Relaxed structures from a DFT study of Ta on Ge's site in GeSe2 (I-42d)

They can include metastable forms and reference structures, such as a clean host or a free molecule. Learned potentials proposed many of the starting structures, and made any amorphous part.

A periodic cell (Ge15Se32Ta, charge +1), relaxed in r2SCAN+rVV10:
48
Lattice="-11.5864 0 0 0 -11.5864 0 -5.7932 -5.7932 9.6418" pbc="T T T"
Ge -5.793 -11.582 0.022
Ge -5.797 -5.789 0.004
Ta -11.584 -0.015 0.006
Se -10.134 -10.077 1.215
Se -4.342 -10.145 1.218
Se -7.235 -7.249 1.203
Se -1.451 -7.247 1.182
Se -10.146 -4.359 1.185
Se -4.353 -4.339 1.203
Se -1.471 -1.516 1.218
Se -7.242 -1.444 1.208
Ge -5.785 -8.682 2.406
Ge -5.794 -2.894 2.405
Ge -11.612 -8.617 2.464
Ge -11.578 -2.987 2.455
Se -10.162 -13.064 3.602
Se -4.353 -13.038 3.624
Se -13.009 -10.122 3.626
Se -7.232 -10.111 3.627
Se -4.326 -7.251 3.609
Se -13.079 -4.384 3.622
Se -7.245 -4.328 3.611
Se -10.143 -7.212 3.65
Ge -8.678 -14.467 4.819
Ge -2.902 -14.476 4.814
Ge -14.482 -8.695 4.825
Ge -8.689 -8.688 4.828
Se -13.034 -13.053 6.026
Se -7.245 -13.026 6.021
Se -10.134 -10.131 6.028
Se -4.337 -10.146 6.019
Se -12.997 -7.257 6.007
Se -7.26 -7.209 6.017
Se -4.329 -4.368 6.01
Se -10.168 -4.3 6.006
Ge -14.475 -11.594 7.22
Ge -8.693 -11.581 7.228
Ge -14.4 -5.764 7.166
Ge -8.766 -5.801 7.173
Se -7.279 -15.93 8.414
Se -15.936 -13.035 8.412
Se -10.135 -13.015 8.439
Se -13.039 -10.154 8.433
Se -7.231 -10.143 8.42
Se -15.85 -7.243 8.431
Se -10.136 -7.228 8.449
Se -13.026 -15.93 8.45
Ge -5.795 -11.596 9.613

A periodic cell (Ge15Se32Ta, charge -1), relaxed in r2SCAN+rVV10:
48
Lattice="-11.5864 0 0 0 -11.5864 0 -5.7932 -5.7932 9.6418" pbc="T T T"
Ge -11.535 -5.791 0.053
Ge -5.815 -0.06 0.073
Ta -11.491 -0.192 0.309
Se -1.735 -1.805 0.726
Se -10.112 -9.788 0.991
Se -7.189 -7.237 1.2
Se -4.293 -4.351 1.185
Se -4.355 -10.188 1.253
Se -1.401 -7.221 1.274
Se -7.205 -1.5 1.344
Se -10.218 -4.324 1.358
Ge -11.856 -2.842 2.293
Ge -5.787 -8.699 2.424
Ge -11.523 -8.617 2.501
Ge -5.734 -2.985 2.495
Se -10.724 -12.41 2.694
Se -4.251 -13.051 3.605
Se -12.969 -10.138 3.64
Se -7.258 -10.121 3.622
Se -4.341 -7.247 3.613
Se -10.155 -7.203 3.804
Se -7.039 -4.394 3.793
Se -12.993 -4.327 3.763
Ge -8.774 -2.766 4.555
Ge -14.443 -8.666 4.795
Ge -14.5 -14.491 4.897
Ge -8.667 -8.701 4.898
Se -10.031 -10.28 6.031
Se -4.276 -10.142 5.997
Se -13.012 -7.191 5.99
Se -10.012 -4.381 5.997
Se -7.183 -13.252 6.114
Se -13.027 -13.076 6.115
Se -4.347 -4.359 6.118
Se -7.253 -7.312 6.177
Ge -8.555 -11.744 7.208
Ge -14.419 -11.53 7.263
Ge -14.437 -5.79 7.267
Ge -8.732 -5.795 7.305
Se -10.108 -13.074 8.447
Se -7.186 -10.228 8.419
Se -10.258 -7.282 8.411
Se -13.043 -15.959 8.539
Se -15.828 -12.979 8.492
Se -12.976 -10.102 8.478
Se -15.841 -7.304 8.467
Se -7.243 -16.078 8.657
Ge -11.517 -11.591 9.635

A periodic cell (Ge15Se32Ta, charge -3), relaxed in r2SCAN+rVV10:
48
Lattice="-11.5864 0 0 0 -11.5864 0 -5.7932 -5.7932 9.6418" pbc="T T T"
Ge -5.813 -11.585 0.029
Ge -5.734 -5.79 0.007
Ge -11.544 -5.783 0.059
Ta -11.578 -11.773 0.396
Se -1.905 -1.779 0.894
Se -10.016 -9.882 0.966
Se -7.199 -7.235 1.2
Se -4.295 -4.33 1.17
Se -4.341 -10.187 1.277
Se -1.398 -7.195 1.28
Se -7.199 -1.466 1.309
Se -10.267 -4.318 1.387
Ge -11.952 -2.837 2.295
Ge -5.782 -8.7 2.421
Ge -11.436 -8.641 2.41
Ge -5.754 -2.964 2.479
Se -10.723 -12.476 2.746
Se -12.955 -10.174 3.511
Se -4.331 -7.269 3.612
Se -4.309 -13.07 3.665
Se -7.197 -10.137 3.665
Se -10.023 -7.196 3.721
Se -7.062 -4.396 3.745
Se -13.013 -4.329 3.829
Ge -8.756 -2.749 4.57
Ge -14.358 -8.7 4.714
Ge -8.629 -8.686 4.882
Ge -14.553 -14.531 4.957
Se -12.852 -7.254 5.701
Se -10.021 -10.245 6.026
Se -4.258 -10.099 5.989
Se -10.007 -4.361 5.98
Se -13.047 -13.047 6.085
Se -7.16 -13.227 6.154
Se -7.233 -7.3 6.178
Se -4.312 -4.353 6.235
Ge -8.543 -11.706 7.208
Ge -14.438 -11.521 7.242
Ge -14.373 -6.004 7.279
Ge -8.713 -5.764 7.304
Se -10.114 -13.039 8.437
Se -7.165 -10.199 8.406
Se -10.286 -7.254 8.367
Se -13.023 -15.935 8.505
Se -15.821 -12.965 8.504
Se -12.985 -10.11 8.473
Se -16.047 -7.327 8.639
Se -7.332 -16.06 8.736

A periodic cell (Ge15Se32Ta, charge -3, atomic moments summing to 1.3 μB), relaxed in r2SCAN+rVV10:
48
Lattice="-11.5864 0 0 0 -11.5864 0 -5.7932 -5.7932 9.6418" pbc="T T T"
Ge -11.531 -5.786 0.098
Ge -5.798 -0.05 0.052
Ta -11.513 -0.262 0.387
Se -1.844 -1.806 0.799
Se -10.111 -9.71 0.876
Se -4.288 -4.344 1.135
Se -7.18 -7.255 1.161
Se -4.332 -10.201 1.265
Se -1.422 -7.154 1.337
Se -7.182 -1.498 1.338
Se -10.283 -4.298 1.419
Ge -5.776 -8.701 2.409
Ge -11.48 -8.633 2.431
Ge -11.977 -2.81 2.377
Ge -5.723 -2.999 2.484
Se -10.689 -12.387 2.685
Se -12.967 -10.16 3.582
Se -7.24 -10.113 3.625
Se -4.333 -7.245 3.585
Se -4.273 -13.101 3.655
Se -10.112 -7.192 3.773
Se -7.028 -4.427 3.759
Se -13.095 -4.439 3.862
Ge -8.75 -2.768 4.511
Ge -14.419 -8.694 4.743
Ge -8.651 -8.668 4.884
Ge -14.538 -2.982 4.965
Se -12.968 -7.273 5.911
Se -10.005 -10.257 6.03
Se -4.3 -10.12 5.959
Se -9.997 -4.339 5.97
Se -7.159 -13.214 6.077
Se -13.068 -13.055 6.091
Se -7.255 -7.288 6.182
Se -4.363 -4.325 6.288
Ge -8.524 -11.728 7.197
Ge -14.461 -11.508 7.244
Ge -14.428 -5.898 7.297
Ge -8.701 -5.717 7.327
Se -10.096 -13.062 8.422
Se -7.154 -10.226 8.409
Se -12.962 -10.096 8.437
Se -10.267 -7.252 8.354
Se -13.023 -15.97 8.531
Se -15.792 -12.971 8.543
Se -15.862 -7.347 8.554
Se -7.206 -16.062 8.657
Ge -11.522 -11.589 9.606

A periodic cell (Ge15Se32Ta, charge -2, atomic moments summing to 0.7 μB), relaxed in r2SCAN+rVV10:
48
Lattice="-11.5864 0 0 0 -11.5864 0 -5.7932 -5.7932 9.6418" pbc="T T T"
Ge -11.542 -5.791 0.043
Ge -5.817 -0.057 0.051
Ta -11.516 -11.773 0.329
Se -1.801 -1.791 0.787
Se -10.028 -9.823 1.071
Se -7.185 -7.251 1.203
Se -4.292 -4.342 1.166
Se -4.36 -10.196 1.258
Se -1.416 -7.185 1.277
Se -10.241 -4.319 1.346
Se -7.197 -1.496 1.34
Ge -11.91 -2.849 2.275
Ge -5.782 -8.708 2.438
Ge -11.492 -8.607 2.443
Ge -5.734 -2.987 2.493
Se -10.733 -12.443 2.7
Se -4.27 -13.06 3.627
Se -12.955 -10.126 3.601
Se -4.331 -7.247 3.608
Se -7.209 -10.13 3.678
Se -10.128 -7.197 3.789
Se -7.037 -4.411 3.776
Se -12.995 -4.348 3.801
Ge -8.77 -2.767 4.532
Ge -14.421 -8.674 4.777
Ge -14.503 -14.509 4.904
Ge -8.663 -8.692 4.89
Se -10.03 -10.281 6.018
Se -4.269 -10.136 5.992
Se -12.993 -7.209 5.956
Se -10.024 -4.358 5.973
Se -7.184 -13.253 6.114
Se -13.035 -13.064 6.103
Se -4.332 -4.35 6.149
Se -7.268 -7.297 6.178
Ge -8.552 -11.741 7.2
Ge -14.43 -11.536 7.263
Ge -14.435 -5.833 7.275
Ge -8.726 -5.742 7.307
Se -10.108 -13.075 8.442
Se -7.182 -10.223 8.396
Se -10.271 -7.263 8.373
Se -13.04 -15.957 8.523
Se -15.828 -12.99 8.497
Se -12.981 -10.115 8.486
Se -15.851 -7.294 8.5
Se -7.264 -16.056 8.7
Ge -11.517 -11.6 9.639

A periodic cell (Ge15Se32Ta, atomic moments summing to 0.7 μB), relaxed in r2SCAN+rVV10:
48
Lattice="-11.5864 0 0 0 -11.5864 0 -5.7932 -5.7932 9.6418" pbc="T T T"
Ta -11.58 -11.586 0.007
Ge -5.782 -11.571 0.033
Se -7.227 -7.25 1.2
Se -1.447 -7.21 1.195
Se -10.146 -4.362 1.178
Se -4.358 -4.33 1.196
Se -1.471 -1.503 1.243
Se -7.235 -1.433 1.223
Se -10.112 -10.094 1.252
Se -4.333 -10.146 1.25
Ge -5.78 -8.676 2.422
Ge -11.564 -8.593 2.442
Ge -11.606 -2.985 2.431
Ge -5.796 -2.893 2.417
Se -10.158 -13.074 3.577
Se -4.346 -13.053 3.636
Se -13.001 -10.095 3.6
Se -4.325 -7.243 3.622
Se -7.239 -4.334 3.625
Se -7.221 -10.101 3.651
Se -10.109 -7.171 3.662
Se -13.054 -4.405 3.652
Ge -8.702 -14.475 4.81
Ge -14.455 -8.685 4.819
Ge -8.684 -8.655 4.829
Ge -14.476 -2.915 4.818
Se -13.034 -13.038 6.007
Se -7.261 -13.016 5.992
Se -10.129 -10.119 6.014
Se -4.318 -10.144 6.005
Se -12.966 -7.258 5.978
Se -7.273 -7.2 6.05
Se -4.296 -4.366 6.045
Se -10.189 -4.294 5.994
Ge -14.476 -11.598 7.215
Ge -8.694 -11.573 7.214
Ge -14.381 -5.805 7.205
Ge -8.764 -5.755 7.202
Se -7.278 -15.9 8.409
Se -15.942 -13.041 8.399
Se -10.128 -13.012 8.436
Se -13.045 -10.155 8.437
Se -7.227 -10.14 8.405
Se -15.886 -7.25 8.382
Se -10.15 -7.217 8.445
Se -12.999 -15.924 8.454
Ge -11.587 -11.582 9.641
Ge -5.792 -11.592 9.607

A periodic cell (Ge15Se32Ta, charge -5), relaxed in r2SCAN+rVV10:
48
Lattice="-11.5864 0 0 0 -11.5864 0 -5.7932 -5.7932 9.6418" pbc="T T T"
Ge -11.489 -5.516 0.261
Ta -11.436 -0.404 0.487
Se -10.253 -9.604 0.609
Se -4.363 -10.261 1.078
Se -7.195 -7.328 1.151
Se -4.311 -4.411 1.207
Se -1.724 -1.791 1.18
Se -7.2 -1.575 1.171
Se -1.4 -7.028 1.335
Se -10.284 -4.22 1.743
Ge -5.726 -8.788 2.338
Ge -11.475 -8.606 2.295
Ge -5.748 -2.952 2.454
Se -10.276 -12.203 2.598
Ge -11.842 -2.631 2.983
Se -12.945 -10.217 3.284
Se -7.255 -10.201 3.496
Se -4.266 -7.317 3.498
Se -4.382 -13.026 3.622
Se -10.04 -7.258 3.667
Se -7.068 -4.333 3.776
Se -13.636 -4.636 4.038
Ge -14.278 -8.776 4.639
Ge -8.701 -14.272 4.733
Ge -8.616 -8.751 4.802
Ge -3.211 -14.54 5.085
Se -4.269 -10.131 5.825
Se -12.755 -7.704 5.939
Se -13.113 -12.986 5.962
Se -9.955 -10.287 6.024
Se -7.179 -7.35 6.047
Se -9.954 -4.39 6.049
Se -7.066 -13.211 6.33
Se -4.624 -15.388 6.685
Ge -14.664 -5.963 6.782
Ge -14.432 -11.436 7.181
Ge -8.461 -11.649 7.296
Ge -8.633 -5.855 7.303
Se -13.152 -16.181 8.289
Se -10.175 -7.37 8.343
Se -10.074 -12.994 8.446
Se -12.878 -10.078 8.374
Se -7.202 -10.062 8.52
Se -15.801 -12.704 8.614
Se -15.942 -7.409 8.564
Se -7.172 -16.238 8.697
Ge -11.657 -5.901 9.487
Ge -11.571 -11.6 9.639

A periodic cell (Ge15Se32Ta, charge -4, atomic moments summing to 0.7 μB), relaxed in r2SCAN+rVV10:
48
Lattice="-11.5864 0 0 0 -11.5864 0 -5.7932 -5.7932 9.6418" pbc="T T T"
Ge -11.494 -5.592 0.208
Ta -11.443 -0.367 0.467
Se -10.293 -9.562 0.644
Se -7.194 -7.313 1.138
Se -1.718 -1.781 1.091
Se -4.325 -10.238 1.163
Se -4.293 -4.404 1.158
Se -7.182 -1.56 1.216
Se -1.425 -7.033 1.343
Se -10.268 -4.235 1.624
Ge -11.502 -8.572 2.35
Ge -5.749 -8.757 2.362
Ge -5.736 -2.998 2.446
Se -10.318 -12.177 2.584
Ge -11.835 -2.67 2.886
Se -12.921 -10.16 3.449
Se -7.286 -10.172 3.5
Se -4.295 -7.258 3.508
Se -4.369 -13.083 3.647
Se -10.095 -7.229 3.736
Se -7.077 -4.38 3.735
Se -13.569 -4.653 3.903
Ge -8.722 -14.305 4.643
Ge -14.372 -8.718 4.679
Ge -8.64 -8.736 4.827
Ge -3.131 -3.026 5.013
Se -4.295 -10.137 5.845
Se -13.115 -13.048 5.98
Se -9.966 -10.304 6.024
Se -12.922 -7.519 6.024
Se -9.964 -4.379 6.013
Se -7.196 -7.346 6.078
Se -7.08 -13.222 6.218
Se -4.575 -4.019 6.572
Ge -14.568 -5.886 7.096
Ge -14.439 -11.469 7.168
Ge -8.463 -11.695 7.266
Ge -8.639 -5.819 7.295
Se -10.185 -7.331 8.342
Se -13.056 -16.076 8.427
Se -10.077 -13.033 8.426
Se -12.893 -10.098 8.351
Se -7.194 -10.116 8.489
Se -15.871 -7.395 8.548
Se -15.799 -12.789 8.556
Se -7.161 -16.197 8.688
Ge -11.555 -11.608 9.608
Ge -11.592 -5.894 9.591

A periodic cell (Ge15Se32Ta, charge -2, atomic moments summing to 0.7 μB), relaxed in r2SCAN+rVV10:
48
Lattice="-11.5864 0 0 0 -11.5864 0 -5.7932 -5.7932 9.6418" pbc="T T T"
Ge -5.807 -5.898 0.017
Se -10.241 -10.147 0.904
Se -10.175 -4.375 1.065
Se -4.323 -4.403 1.141
Se -1.475 -1.532 1.065
Se -1.452 -7.174 1.241
Se -7.142 -1.486 1.205
Se -4.394 -10.184 1.271
Se -7.271 -7.288 1.252
Ge -11.507 -8.692 2.309
Ge -11.632 -2.974 2.313
Ge -5.713 -2.954 2.395
Ge -5.926 -8.825 2.499
Se -10.123 -13.093 3.414
Se -13.021 -10.154 3.468
Se -7.234 -4.359 3.538
Se -10.135 -7.351 3.62
Se -4.38 -7.347 3.573
Se -4.291 -13.138 3.668
Se -7.366 -10.148 3.719
Se -12.979 -4.407 3.66
Ge -14.425 -8.737 4.73
Ge -8.721 -2.912 4.709
Ge -14.423 -2.987 4.89
Ge -8.677 -8.593 5.226
Se -10.271 -10.425 5.843
Se -12.929 -7.283 5.848
Se -10.12 -4.45 5.81
Se -4.287 -10.186 5.935
Se -7.31 -13.131 6.001
Se -12.996 -13.036 6.014
Se -4.278 -4.457 6.089
Se -6.632 -6.659 6.842
Ge -8.823 -11.68 7.156
Ge -14.47 -11.608 7.202
Ge -14.337 -5.937 7.223
Ge -8.61 -5.501 7.338
Se -15.967 -13.057 8.34
Se -7.296 -10.218 8.282
Se -10.076 -7.165 8.271
Se -12.934 -15.987 8.383
Se -10.131 -13.141 8.513
Se -13.042 -10.212 8.481
Se -15.577 -7.402 8.576
Se -7.581 -15.622 8.843
Ta -5.928 -5.901 9.239
Ge -5.849 -11.617 9.549
Ge -11.513 -5.839 9.61

A periodic cell (Ge15Se32Ta, charge -3), relaxed in r2SCAN+rVV10:
48
Lattice="-11.5864 0 0 0 -11.5864 0 -5.7932 -5.7932 9.6418" pbc="T T T"
Ge -5.782 -5.699 0.03
Se -9.984 -10.232 0.84
Se -1.287 -1.45 0.946
Se -4.42 -10.021 1.167
Se -1.38 -7.264 1.21
Se -7.278 -7.173 1.156
Se -10.152 -4.466 1.259
Se -4.328 -4.313 1.282
Se -7.148 -1.378 1.337
Ge -11.641 -2.9 2.349
Ge -11.366 -8.7 2.425
Ge -5.902 -8.644 2.405
Ge -5.649 -2.766 2.548
Se -13.138 -10.125 3.436
Se -10.088 -13.022 3.467
Se -4.157 -12.955 3.642
Se -4.396 -7.248 3.568
Se -7.354 -10.032 3.651
Se -7.168 -4.252 3.665
Se -13.003 -4.189 3.715
Se -10.16 -7.035 3.882
Ge -2.916 -8.748 4.702
Ge -8.713 -14.42 4.788
Ge -8.732 -8.531 4.93
Ge -14.511 -14.488 5.228
Se -13.07 -7.203 5.764
Se -7.273 -12.98 6.006
Se -12.898 -12.734 5.956
Se -10.149 -10.12 6.025
Se -4.344 -10.086 6.041
Se -10.197 -4.221 5.985
Se -7.24 -7.161 6.176
Se -4.863 -4.983 6.779
Ge -14.389 -11.472 7.212
Ge -8.702 -11.545 7.243
Ge -8.759 -5.643 7.263
Ge -14.515 -6.17 7.367
Se -13.042 -16.075 8.282
Se -15.875 -12.972 8.332
Se -7.21 -10.135 8.419
Se -10.192 -7.192 8.383
Se -10.115 -12.967 8.51
Se -13.036 -10.017 8.546
Se -7.531 -15.807 8.67
Se -15.558 -7.707 8.787
Ta -5.574 -5.769 9.159
Ge -11.592 -17.348 9.64
Ge -5.792 -11.628 9.63

A periodic cell (Ge15Se32Ta, charge -3), relaxed in r2SCAN+rVV10:
48
Lattice="-11.5864 0 0 0 -11.5864 0 -5.7932 -5.7932 9.6418" pbc="T T T"
Ge -5.782 -11.539 0.044
Se -1.567 -7.166 1.022
Se -1.342 -1.547 0.97
Se -10.37 -10.122 1.054
Se -7.257 -7.169 1.143
Se -10.161 -4.479 1.074
Se -4.383 -10.022 1.194
Se -4.296 -4.326 1.169
Se -7.135 -1.413 1.336
Ge -11.732 -8.631 2.26
Ge -11.597 -2.977 2.279
Ge -5.906 -8.672 2.406
Ge -5.624 -2.831 2.485
Se -10.057 -13.118 3.392
Se -13.189 -10.08 3.464
Se -7.382 -10.058 3.517
Se -10.416 -7.26 3.543
Se -4.149 -13.017 3.599
Se -4.451 -7.182 3.582
Se -7.097 -4.342 3.623
Se -12.935 -4.235 3.679
Ge -2.938 -8.607 4.736
Ge -8.694 -2.954 4.705
Ge -8.632 -8.388 4.899
Ge -14.461 -14.512 5.145
Se -12.931 -12.671 5.833
Se -10.167 -10.167 5.804
Se -13.059 -7.091 5.827
Se -10.114 -4.509 5.784
Se -7.335 -13.083 5.966
Se -4.336 -9.977 6.059
Se -4.746 -4.669 6.913
Se -6.951 -7.139 6.951
Ge -8.801 -11.551 7.074
Ge -14.4 -11.455 7.165
Ge -8.675 -5.646 7.32
Ge -14.471 -5.958 7.385
Se -7.237 -10.177 8.245
Se -15.87 -12.997 8.257
Se -13.017 -15.961 8.427
Se -10.185 -12.988 8.38
Se -10.187 -7.139 8.412
Se -13.022 -10.017 8.474
Se -7.601 -15.69 8.714
Se -15.496 -7.49 8.876
Ta -5.779 -5.841 9.042
Ge -5.829 -11.638 9.475
Ge -11.581 -11.516 9.604

A periodic cell (Ge15Se32Ta, charge -3, atomic moments summing to 1.4 μB), relaxed in r2SCAN+rVV10:
48
Lattice="-11.5864 0 0 0 -11.5864 0 -5.7932 -5.7932 9.6418" pbc="T T T"
Ge -5.787 -5.707 0.075
Se -10.064 -10.068 1.042
Se -1.323 -1.37 0.999
Se -4.382 -9.99 1.11
Se -1.427 -7.218 1.125
Se -7.276 -7.171 1.219
Se -10.172 -4.477 1.272
Se -4.312 -4.316 1.301
Se -7.104 -1.367 1.317
Ge -11.506 -8.652 2.343
Ge -11.7 -2.9 2.327
Ge -5.881 -8.688 2.417
Ge -5.629 -2.748 2.553
Se -10.105 -13.044 3.436
Se -13.058 -10.156 3.409
Se -4.332 -7.273 3.545
Se -4.159 -12.953 3.694
Se -7.302 -10.099 3.708
Se -10.133 -7.179 3.712
Se -13.033 -4.186 3.735
Se -7.153 -4.232 3.66
Ge -2.823 -8.722 4.693
Ge -8.746 -14.439 4.765
Ge -8.714 -8.615 4.91
Ge -14.518 -14.488 5.269
Se -12.974 -7.212 5.759
Se -12.889 -12.712 5.928
Se -10.217 -4.312 5.893
Se -7.317 -13.023 6.029
Se -4.27 -10.026 6.036
Se -10.176 -10.117 6.053
Se -7.239 -7.16 6.087
Se -4.919 -4.966 6.887
Ge -14.361 -11.459 7.214
Ge -8.719 -11.548 7.248
Ge -8.764 -5.666 7.228
Ge -14.526 -6.197 7.346
Se -13.067 -16.08 8.294
Se -15.872 -12.971 8.287
Se -10.21 -7.219 8.329
Se -7.191 -10.118 8.373
Se -10.116 -12.962 8.537
Se -13.047 -10.025 8.594
Se -7.649 -15.862 8.719
Se -15.531 -7.626 8.926
Ta -5.555 -5.727 9.224
Ge -11.558 -17.338 9.599
Ge -5.762 -11.603 9.573

A periodic cell (Ge15Se32Ta, charge -4, atomic moments summing to 0.7 μB), relaxed in r2SCAN+rVV10:
48
Lattice="-11.5864 0 0 0 -11.5864 0 -5.7932 -5.7932 9.6418" pbc="T T T"
Ge -11.532 -5.705 0.059
Se -10.327 -10.177 0.962
Se -7.08 -1.603 0.98
Se -4.366 -4.448 1.09
Se -4.411 -10.192 1.234
Se -7.292 -7.296 1.25
Se -1.393 -7.151 1.255
Se -10.185 -4.291 1.305
Se -1.506 -1.55 1.26
Ge -11.51 -8.686 2.361
Ge -5.704 -2.946 2.352
Ge -5.945 -8.88 2.517
Ge -11.609 -2.951 2.896
Se -9.722 -12.656 3.229
Se -7.533 -10.41 3.34
Se -13.061 -10.104 3.535
Se -4.399 -7.268 3.547
Se -13.546 -4.713 3.506
Se -7.241 -4.222 3.598
Se -4.382 -13.141 3.708
Se -10.094 -7.431 3.71
Ge -8.692 -14.166 4.633
Ge -2.898 -8.656 4.751
Ge -2.986 -3.142 4.842
Ge -8.413 -8.763 5.006
Se -10.261 -4.087 5.549
Se -13.079 -13.127 5.886
Se -4.341 -10.158 5.917
Se -10.141 -10.241 6.046
Se -13.026 -7.318 6.041
Se -7.235 -13.088 6.168
Se -4.428 -4.378 6.278
Se -6.628 -6.78 7.034
Ge -14.517 -11.672 7.11
Ge -8.602 -5.352 7.121
Ge -8.742 -11.625 7.275
Ge -14.463 -5.886 7.298
Se -10.116 -7.034 8.073
Se -12.992 -15.94 8.374
Se -15.983 -13.024 8.379
Se -13.096 -10.245 8.353
Se -10.153 -13.102 8.523
Se -7.275 -10.166 8.465
Se -15.562 -7.265 8.817
Se -7.612 -15.586 8.86
Ta -6.171 -5.931 9.343
Ge -11.501 -5.813 9.509
Ge -11.683 -11.681 9.629

A periodic cell (Ge15Se32Ta, charge -1), relaxed in r2SCAN+rVV10:
48
Lattice="-11.5864 0 0 0 -11.5864 0 -5.7932 -5.7932 9.6418" pbc="T T T"
Ge -5.776 -11.538 0.009
Ge -5.779 -5.701 0.046
Se -1.309 -1.407 1.008
Se -10.11 -10.014 1.141
Se -1.44 -7.225 1.097
Se -4.374 -10.031 1.187
Se -7.252 -7.184 1.194
Se -10.136 -4.467 1.211
Se -4.305 -4.312 1.266
Se -7.128 -1.387 1.311
Ge -11.62 -2.941 2.34
Ge -11.615 -8.63 2.368
Ge -5.834 -8.627 2.418
Ge -5.638 -2.775 2.528
Se -10.083 -13.057 3.452
Se -13.015 -10.131 3.547
Se -4.3 -7.213 3.555
Se -7.137 -4.269 3.645
Se -4.158 -12.978 3.654
Se -7.24 -10.068 3.675
Se -10.207 -7.22 3.659
Se -13.017 -4.211 3.67
Ge -2.867 -8.677 4.762
Ge -8.71 -2.882 4.756
Ge -8.734 -8.654 4.855
Ge -14.535 -14.528 5.194
Se -12.936 -12.745 5.874
Se -13.039 -7.157 5.896
Se -10.215 -4.345 5.869
Se -7.296 -13.06 6.033
Se -10.165 -10.146 6.016
Se -7.275 -7.18 6.033
Se -4.29 -10.01 6.072
Se -4.928 -4.949 6.925
Ge -8.707 -11.57 7.223
Ge -14.371 -11.488 7.197
Ge -8.797 -5.726 7.162
Ge -14.507 -6.058 7.405
Se -15.863 -13.004 8.288
Se -13.042 -16.003 8.353
Se -7.193 -10.139 8.366
Se -10.165 -7.2 8.405
Se -10.14 -12.966 8.485
Se -13.026 -10.042 8.526
Se -7.596 -15.893 8.641
Se -15.544 -7.498 8.987
Ta -5.619 -5.691 9.309
Ge -5.743 -11.612 9.542

A periodic cell (Ge15Se32Ta, charge -2, atomic moments summing to 0.7 μB), relaxed in r2SCAN+rVV10:
48
Lattice="-11.5864 0 0 0 -11.5864 0 -5.7932 -5.7932 9.6418" pbc="T T T"
Ge -5.79 -11.553 0.016
Ge -5.777 -5.699 0.036
Se -1.307 -1.437 0.945
Se -10.114 -10.048 1.081
Se -1.419 -7.231 1.121
Se -4.38 -10.032 1.178
Se -7.246 -7.19 1.178
Se -10.148 -4.46 1.236
Se -4.316 -4.312 1.271
Se -7.146 -1.396 1.325
Ge -11.655 -2.914 2.341
Ge -11.556 -8.65 2.361
Ge -5.844 -8.643 2.417
Ge -5.644 -2.768 2.537
Se -10.089 -13.053 3.456
Se -13.035 -10.115 3.514
Se -4.157 -12.971 3.649
Se -4.326 -7.224 3.56
Se -7.254 -10.07 3.686
Se -10.169 -7.209 3.672
Se -7.13 -4.262 3.674
Se -13.03 -4.205 3.689
Ge -2.865 -8.682 4.75
Ge -8.719 -2.872 4.769
Ge -8.718 -8.627 4.884
Ge -14.536 -14.522 5.212
Se -13.028 -7.157 5.838
Se -12.912 -12.759 5.901
Se -10.214 -4.324 5.893
Se -7.29 -13.002 5.989
Se -10.154 -10.133 6.027
Se -4.289 -10.059 6.029
Se -7.287 -7.16 6.096
Se -4.887 -4.936 6.914
Ge -8.697 -11.563 7.235
Ge -14.361 -11.489 7.193
Ge -8.807 -5.69 7.242
Ge -14.504 -6.11 7.414
Se -15.868 -12.987 8.29
Se -13.065 -16.027 8.375
Se -7.198 -10.126 8.385
Se -10.203 -7.222 8.407
Se -10.118 -12.97 8.504
Se -13.04 -10.033 8.541
Se -7.561 -15.822 8.59
Se -15.564 -7.571 8.911
Ta -5.615 -5.717 9.266
Ge -5.747 -11.605 9.562

A periodic cell (Ge15Se32Ta, charge -5), relaxed in r2SCAN+rVV10:
48
Lattice="-11.5864 0 0 0 -11.5864 0 -5.7932 -5.7932 9.6418" pbc="T T T"
Ge -11.613 -5.884 0.063
Ge -5.654 -5.638 0.114
Se -4.505 -9.913 0.945
Se -1.288 -1.445 0.853
Se -10.081 -10.091 1.098
Se -7.205 -7.097 1.181
Se -1.406 -7.264 1.305
Se -10.215 -4.445 1.292
Se -4.292 -4.274 1.426
Se -7.121 -1.347 1.377
Ge -11.715 -2.86 2.344
Ge -5.899 -8.677 2.387
Ge -5.63 -2.668 2.792
Ge -11.608 -8.668 2.919
Se -1.886 -10.665 3.141
Se -3.856 -12.538 3.344
Se -10.164 -13.028 3.531
Se -9.716 -7.005 3.456
Se -7.397 -4.352 3.543
Se -4.322 -7.434 3.631
Se -7.254 -10.087 3.734
Se -13.121 -4.03 3.79
Ge -2.83 -9.089 4.584
Ge -8.812 -2.95 4.77
Ge -8.623 -8.497 4.865
Ge -3.07 -14.135 5.088
Se -12.665 -7.713 5.21
Se -7.307 -13.09 5.955
Se -10.111 -10.017 6.01
Se -12.881 -12.728 6.121
Se -10.278 -4.291 6.054
Se -4.273 -10.044 6.203
Se -7.201 -7.125 6.202
Ge -14.586 -6.187 7.047
Se -4.97 -4.72 7.003
Ge -8.649 -11.517 7.152
Ge -8.807 -5.709 7.295
Ge -14.356 -11.455 7.372
Se -13.128 -16.094 8.207
Se -10.287 -7.253 8.349
Se -7.14 -10.173 8.377
Se -15.839 -12.983 8.461
Se -10.049 -12.89 8.458
Se -13.001 -9.99 8.682
Se -7.698 -15.935 8.794
Se -15.546 -7.577 8.845
Ta -17.021 -5.693 9.23
Ge -11.701 -5.755 9.557
